Relaxed structures: Ba2SrAu6

One point defect at a time was put into Ba2SrAu6: Ba vacancy; Sr-on-Ba antisite; O interstitial. The perfect cell has 27 atoms. Its lattice was held, and the atoms relaxed.

Ba2SrAu6 (P-31m), relaxed in r2SCAN:
{"group": "P-31m", "cell": {"a": 8.326, "c": 4.119}, "sites": [["Au", "6k", 0, 0.3312, 0.4993], ["Ba", "2c", "1/3", "2/3", 0], ["Sr", "1a", 0, 0, 0]]}

Ba2SrAu6 (P-31m), relaxed in PBEsol:
{"group": "P-31m", "cell": {"a": 8.227, "c": 4.055}, "sites": [["Au", "6k", 0, 0.3317, 0.4993], ["Ba", "2c", "1/3", "2/3", 0], ["Sr", "1a", 0, 0, 0]]}

Ba2SrAu6 (P-31m), relaxed in r2SCAN+D4:
{"group": "P-31m", "cell": {"a": 8.313, "c": 4.068}, "sites": [["Au", "6k", 0, 0.3312, 0.5008], ["Ba", "2c", "1/3", "2/3", 0], ["Sr", "1a", 0, 0, 0]]}

A neutral Ba vacancy in Ba2SrAu6 (P-31m), 27-atom cell, relaxed in r2SCAN:
{"group": "R32", "cell": {"a": 14.42, "c": 12.358}, "sites": [["Au", "18f", 0.1098, 0.8875, 0.8317], ["Au", "18f", 0.1102, 0.8877, 0.5004], ["Au", "18f", 0.1105, 0.5561, 0.8337], ["Ba", "6c", 0, 0, 0.3268], ["Ba", "9d", 0, 0.3314, 0], ["Sr", "9d", 0, 0.6672, 0]]}

A neutral Ba vacancy in Ba2SrAu6 (P-31m), 27-atom cell, relaxed in PBEsol:
{"group": "R32", "cell": {"a": 14.25, "c": 12.164}, "sites": [["Au", "18f", 0.1101, 0.8878, 0.8329], ["Au", "18f", 0.1105, 0.8879, 0.5007], ["Au", "18f", 0.1105, 0.8884, 0.1657], ["Ba", "6c", 0, 0, 0.327], ["Ba", "9d", 0, 0.3324, 0], ["Sr", "9d", 0, 0.6667, 0]]}

A neutral Ba vacancy in Ba2SrAu6 (P-31m), 27-atom cell, relaxed in r2SCAN+D4:
{"group": "R32", "cell": {"a": 14.398, "c": 12.204}, "sites": [["Au", "18f", 0.11, 0.8878, 0.335], ["Au", "18f", 0.1101, 0.8878, 0.0012], ["Au", "18f", 0.1102, 0.8878, 0.6628], ["Ba", "6c", 0, 0, 0.1752], ["Ba", "9e", 0, 0.3338, 0.5], ["Sr", "9e", 0, 0.6657, 0.5]]}

A neutral Sr-on-Ba antisite in Ba2SrAu6 (P-31m), 27-atom cell, relaxed in r2SCAN:
{"group": "R32", "cell": {"a": 14.42, "c": 12.358}, "sites": [["Au", "18f", 0.1097, 0.8882, 0.1591], ["Au", "18f", 0.1101, 0.5562, 0.1677], ["Au", "18f", 0.1105, 0.8878, 0.8396], ["Ba", "6c", 0, 0, 0.3303], ["Ba", "9d", 0, 0.3359, 0], ["Sr", "3a", 0, 0, 0], ["Sr", "9d", 0, 0.6651, 0]]}

A neutral Sr-on-Ba antisite in Ba2SrAu6 (P-31m), 27-atom cell, relaxed in PBEsol:
{"group": "R32", "cell": {"a": 14.25, "c": 12.164}, "sites": [["Au", "18f", 0.11, 0.8882, 0.1577], ["Au", "18f", 0.1104, 0.5561, 0.1681], ["Au", "18f", 0.1106, 0.556, 0.507], ["Ba", "6c", 0, 0, 0.3298], ["Ba", "9d", 0, 0.3367, 0], ["Sr", "3a", 0, 0, 0], ["Sr", "9d", 0, 0.6643, 0]]}

A neutral Sr-on-Ba antisite in Ba2SrAu6 (P-31m), 27-atom cell, relaxed in r2SCAN+D4:
{"group": "R32", "cell": {"a": 14.398, "c": 12.204}, "sites": [["Au", "18f", 0.1097, 0.8882, 0.6585], ["Au", "18f", 0.1101, 0.5562, 0.6679], ["Au", "18f", 0.1105, 0.8878, 0.34], ["Ba", "6c", 0, 0, 0.1699], ["Ba", "9e", 0, 0.3363, 0.5], ["Sr", "3b", 0, 0, 0.5], ["Sr", "9e", 0, 0.6647, 0.5]]}

A neutral O interstitial in Ba2SrAu6 (P-31m), 27-atom cell, relaxed in r2SCAN:
28
Lattice="-4.1628 7.2102 4.1193 -4.1628 -7.2102 4.1193 8.3256 0 4.1193" pbc="T T T"
Au 2.775 0.052 1.442
Au -1.382 -2.316 2.064
Au -1.382 2.421 2.064
O 2.681 0.052 4.026
Ba 0.098 -4.593 4.117
Ba 3.977 -2.049 4.129
Sr 0.36 0.052 4.132
Sr 8.202 0.052 4.108
Ba 3.977 2.154 4.129
Ba 0.098 4.698 4.117
Ba -4.153 -2.306 4.227
Ba -4.153 2.41 4.227
Au -2.778 -4.766 5.982
Au -2.778 4.871 5.982
Au 2.794 -4.757 6.243
Au -1.345 -2.33 6.224
Au -1.345 2.435 6.224
Au 2.794 4.862 6.243
Au -2.736 0.052 6.326
Au 1.381 -2.377 6.447
Au 5.59 0.052 6.366
Au 1.382 2.481 6.447
Au -5.572 0.052 6.572
Au 2.738 0.052 6.568
Sr 0.073 0.052 8.358
Au -2.72 0.052 10.098
Au 1.388 -2.36 10.358
Au 1.388 2.465 10.358

A neutral O interstitial in Ba2SrAu6 (P-31m), 27-atom cell, relaxed in PBEsol:
28
Lattice="-4.1137 7.1251 4.0548 -4.1137 -7.1251 4.0548 8.2273 0 4.0548" pbc="T T T"
Au 2.74 0.052 1.427
Au -1.37 -2.293 2.029
Au -1.37 2.396 2.029
O 2.652 0.052 3.855
Sr 8.063 0.052 4.046
Ba 0.112 -4.501 4.059
Ba 3.942 -2.046 4.051
Sr 0.334 0.052 4.054
Ba 3.942 2.149 4.051
Ba 0.112 4.605 4.059
Ba -4.11 -2.254 4.174
Ba -4.11 2.357 4.174
Au -2.746 -4.693 5.844
Au -2.746 4.796 5.844
Au 2.761 -4.697 6.15
Au -1.328 -2.297 6.134
Au -1.328 2.4 6.134
Au 2.761 4.8 6.15
Au -2.721 0.052 6.284
Au 5.514 0.052 6.26
Au 1.373 -2.342 6.353
Au 2.717 0.052 6.412
Au 1.373 2.445 6.353
Au -5.509 0.052 6.613
Sr 0.091 0.052 8.236
Au -2.687 0.052 9.885
Au 1.378 -2.327 10.223
Au 1.378 2.43 10.223

A neutral O interstitial in Ba2SrAu6 (P-31m), 27-atom cell, relaxed in r2SCAN+D4:
28
Lattice="-4.1564 7.1992 4.0681 -4.1564 -7.1992 4.0681 8.3129 0 4.0681" pbc="T T T"
Au 2.771 0.052 1.415
Au -1.381 -2.312 2.034
Au -1.381 2.417 2.034
O 2.674 0.052 3.942
Ba 0.103 -4.574 4.067
Ba 3.971 -2.049 4.077
Sr 0.352 0.052 4.082
Sr 8.176 0.052 4.057
Ba 3.971 2.154 4.077
Ba 0.103 4.679 4.067
Ba -4.141 -2.302 4.177
Ba -4.141 2.406 4.177
Au -2.773 -4.758 5.899
Au -2.773 4.862 5.899
Au -1.34 -2.324 6.149
Au -1.34 2.429 6.149
Au 2.79 -4.748 6.169
Au 2.79 4.853 6.169
Au -2.734 0.052 6.252
Au 5.583 0.052 6.292
Au 1.381 -2.372 6.379
Au 1.381 2.476 6.379
Au -5.566 0.052 6.522
Au 2.736 0.052 6.491
Sr 0.069 0.052 8.256
Au -2.715 0.052 9.963
Au 1.387 -2.355 10.221
Au 1.387 2.46 10.221
